Relaxed structures: MnFe3

Biaxial strain was applied to MnFe3 in the (100) plane. Positive strain is tensile. The atoms and the rest of the lattice relaxed, so that the only stress is the imposed one.

MnFe3 (P4/mmm), +1% biaxial strain in the (100) plane, spin-polarized, relaxed in PBEsol:
{"group": "Pmmm", "cell": {"a": 2.735, "b": 2.794, "c": 5.679}, "sites": [["Fe", "1f", 0.5, 0.5, 0], ["Fe", "2q", 0, 0, 0.2519], ["Mn", "1h", 0.5, 0.5, 0.5]]}

MnFe3 (P4/mmm), +2% biaxial strain in the (100) plane, spin-polarized, relaxed in PBEsol:
{"group": "Pmmm", "cell": {"a": 2.706, "b": 2.822, "c": 5.735}, "sites": [["Fe", "1f", 0.5, 0.5, 0], ["Fe", "2q", 0, 0, 0.2522], ["Mn", "1h", 0.5, 0.5, 0.5]]}

MnFe3 (P4/mmm), +3% biaxial strain in the (100) plane, spin-polarized, relaxed in PBEsol:
{"group": "Pmmm", "cell": {"a": 2.679, "b": 2.849, "c": 5.791}, "sites": [["Fe", "1f", 0.5, 0.5, 0], ["Fe", "2q", 0, 0, 0.2526], ["Mn", "1h", 0.5, 0.5, 0.5]]}

MnFe3 (P4/mmm), +3% biaxial strain in the (100) plane, other dimensions held, spin-polarized, relaxed in PBEsol:
{"group": "Pmmm", "cell": {"a": 2.766, "b": 2.849, "c": 5.791}, "sites": [["Fe", "1f", 0.5, 0.5, 0], ["Fe", "2q", 0, 0, 0.253], ["Mn", "1h", 0.5, 0.5, 0.5]]}
